Computed properties of CdZn7S5Se3 (P3m1)

This crystal was modelled from MgZn7S5Se3 (P3m1; itself made from ZnS by substitution) by replacing Mg by Cd.

r2SCAN: meta-GGA DFT (our DFT code), gave the structure
HSE06: hybrid DFT (our DFT code), at the r2SCAN geometry

Computing times, on virtual CPUs of a shared AMD EPYC server
Method | k-points | One run
r2SCAN (our DFT code) | 7×7×1 | 64 s on 1 CPU
r2SCAN+rVV10 (our DFT code) | 7×7×1 | 34 s on 1 CPU
TASK (GPAW) | 7×7×1 | not given
HSE06 (our DFT code) | 4×4×1 | 57 s on 2 CPUs
DSH (our DFT code) | 4×4×1 | 69 s on 2 CPUs
One run is the wall time to compute the 16-atom cell from scratch, at fixed geometry with those k-points, plus any analysis of its bands, orbitals and charges, which differs between methods. One run of DSH (our DFT code) leaves out the run for its permittivity.

The formation energy's elemental references include the S8 molecule. For the thermal conductivity, force constants were fitted to randomly displaced supercells, with k-meshes of their own, for the phonons' Boltzmann equation with three-phonon, four-phonon and isotope scattering. The crystal is perfect, ordered and at its 0 K volume, and conduction and scattering by electrons are left out. With r2SCAN or PBEsol, half of about 90 measured crystals came within a fifth and nine in ten within a factor of 2, not counting the softest and most anharmonic, for which no value is given. A random alloy can conduct several times less than an ordered one, and tens of times less if its masses differ widely. A learned potential lacks long-range dipole forces, and is typically 10 to 25% from DFT.

Property | Method and value
Band gap (eV) | r2SCAN gives 1.36, HSE06 gives 1.88
Formation energy (eV/atom) | r2SCAN gives −0.894
Volume per atom (Å³) | r2SCAN gives 21.39
Mean lattice thermal conductivity at 300 K (W/(m K)) | r2SCAN gives 7.3

In r2SCAN the gap is direct; the valence edge is mainly Se p; the conduction edge is mainly Zn s and S s. The machine-learned potential PET-OMat-S+D3(BJ) disagrees on the mean lattice thermal conductivity at 300 K, giving 3.8 W/(m K). Local-orbital optB88-vdW in the program SIESTA disagrees on the band gap, giving 0.77 eV.

At 0 K, r2SCAN finds no imaginary vibration at the zone centre.

The crystal is trigonal (P3m1). Its primitive cell in fractional coordinates:
a, b, c = 3.911, 3.911, 25.839 Å; α, β, γ = 90°, 90°, 120°
Cd 0 0 0.0062
S 0.3333 0.6667 0.2226
S 0.3333 0.6667 0.8361
S 0.3333 0.6667 0.47
S 0.6667 0.3333 0.7171
S 0 0 0.1039
Zn 0.3333 0.6667 0.7455
Zn 0.3333 0.6667 0.1322
Zn 0.6667 0.3333 0.864
Zn 0.6667 0.3333 0.2507
Zn 0.3333 0.6667 0.38
Zn 0 0 0.498
Zn 0.6667 0.3333 0.627
Se 0 0 0.5929
Se 0.6667 0.3333 0.9585
Se 0.6667 0.3333 0.3458